Relaxed structures: Sc4FeTe

Films of Sc4FeTe with (001) faces were cut to different thicknesses. Each has the bulk's composition, and bare surfaces. Indices refer to the conventional cell of the ordered crystal (C2/c). The in-plane lattice was held at the bulk's, and all atoms relaxed.

The (001) surface of Sc4FeTe (C2/c), 5.1 Å film, relaxed in r2SCAN:
12
Lattice="7.4592 0.006 0 -2.7302 6.9416 0 0 0 17.3252" pbc="T T F"
Te 0.732 4.175 6.743
Sc 3.617 4.216 7.174
Sc 6.307 2.121 7.482
Sc 1.771 1.192 7.586
Fe 4.458 6.796 8.088
Sc 1.765 6.597 8.435
Sc -1.122 5.299 8.89
Fe 3.644 5.106 9.237
Sc 1.601 3.762 9.739
Sc 4.525 2.839 9.844
Sc -0.244 0.738 10.151
Te 2.64 0.779 10.582

The (001) surface of Sc4FeTe (C2/c), 5.1 Å film, relaxed in PBEsol:
12
Lattice="7.3483 0 0 -2.6951 6.8363 0 0 0 17.3252" pbc="T T F"
Te 0.703 4.199 6.766
Sc 3.577 4.149 7.187
Sc 6.217 2.108 7.479
Sc 1.772 1.197 7.612
Fe 4.384 6.717 8.068
Sc 1.749 6.498 8.427
Sc -1.126 5.213 8.898
Fe 3.587 4.994 9.258
Sc 1.546 3.678 9.714
Sc 4.45 2.767 9.847
Sc -0.259 0.726 10.138
Te 2.615 0.676 10.559

The (001) surface of Sc4FeTe (C2/c), 7.6 Å film, relaxed in r2SCAN:
18
Lattice="7.4592 0.006 0 -2.7302 6.9416 0 0 0 19.8579" pbc="T T F"
Te 0.724 4.899 6.822
Sc 1.83 0.554 7.104
Sc 4.186 4.856 7.405
Sc -0.812 2.491 7.619
Fe 7.343 0.143 8.062
Sc 2.222 6.899 8.425
Sc 1.761 3.768 9.436
Sc -1.01 5.36 9.536
Te 2.706 1.054 9.929
Fe 3.883 5.336 9.929
Sc 4.796 2.937 10.322
Sc -0.165 0.938 10.422
Sc 1.82 6.308 11.433
Fe 2.524 4.015 11.796
Sc 0.079 3.799 12.239
Sc 4.441 5.231 12.453
Sc 2.85 2.052 12.754
Te 5.861 1.493 13.036

The (001) surface of Sc4FeTe (C2/c), 7.6 Å film, relaxed in PBEsol:
18
Lattice="7.3483 0 0 -2.6951 6.8363 0 0 0 19.8579" pbc="T T F"
Te 0.706 4.845 6.818
Sc 1.862 0.62 7.114
Sc 4.128 4.78 7.412
Sc -0.806 2.465 7.675
Fe 7.276 0.151 8.125
Sc 2.182 6.79 8.444
Sc 1.722 3.701 9.382
Sc -0.987 5.281 9.5
Te 2.651 1.045 9.929
Fe 3.811 5.257 9.929
Sc 4.724 2.875 10.358
Sc -0.161 0.934 10.476
Sc 1.788 6.21 11.414
Fe 2.483 3.907 11.733
Sc 0.062 3.74 12.183
Sc 4.371 5.137 12.446
Sc 2.757 1.935 12.744
Te 5.751 1.461 13.04
